Relaxed structures: HfZr2TiO8

Shear strain was applied to HfZr2TiO8 between [010] and [100]. The strain is the decrease of the right angle between them, in hundredths of a radian. Indices refer to the conventional cell of the ordered crystal (Pm). Only the atoms relaxed in the strained cells.

HfZr2TiO8 (Pm), +1.2% shear strain between [010] and [100], relaxed in PBE (VASP) (doubtful):
12
Lattice="0.0335 5.5865 -0.0066 3.3506 0.0201 0 -0.0035 -0.5796 -6.4529" pbc="T T T"
O 3.325 0.328 -6.091
Hf 0.038 3.729 -5.82
O 1.697 2.141 -5.441
O 1.696 5.166 -4.319
Zr 3.343 1.013 -3.917
O 0.019 3.13 -3.807
O 1.699 1.676 -2.467
Zr 1.705 3.936 -2.499
O 0.032 5.235 -2.384
O 0.092 2.987 -1.012
Ti 1.611 1.448 -0.534
O 1.712 4.939 -0.472

HfZr2TiO8 (Pm), +2.4% shear strain between [010] and [100], relaxed in PBE (VASP):
12
Lattice="0.067 5.5865 -0.0066 3.3506 0.0402 0 -0.007 -0.5796 -6.4529" pbc="T T T"
O 3.312 0.349 -6.093
Hf 0.069 3.732 -5.818
O 1.709 2.151 -5.442
O 1.723 5.172 -4.322
Zr 3.34 1.033 -3.917
O 3.387 3.169 -3.807
O 1.717 1.685 -2.467
Zr 1.736 3.945 -2.497
O 0.065 5.234 -2.385
O 0.142 2.993 -1.012
Ti 1.585 1.458 -0.532
O 1.746 4.948 -0.472

HfZr2TiO8 (Pm), +3.6% shear strain between [010] and [100], relaxed in PBE (VASP):
12
Lattice="0.1006 5.5865 -0.0066 3.3506 0.0603 -0.0001 -0.0106 -0.5796 -6.4529" pbc="T T T"
O 3.304 0.371 -6.096
Hf 0.099 3.737 -5.815
O 1.719 2.159 -5.441
O 1.752 5.178 -4.325
Zr 3.339 1.053 -3.918
O 3.405 3.186 -3.805
O 1.734 1.693 -2.465
Zr 1.767 3.954 -2.495
O 0.098 5.232 -2.388
O 0.179 3 -1.012
Ti 1.571 1.468 -0.531
O 1.778 4.957 -0.471
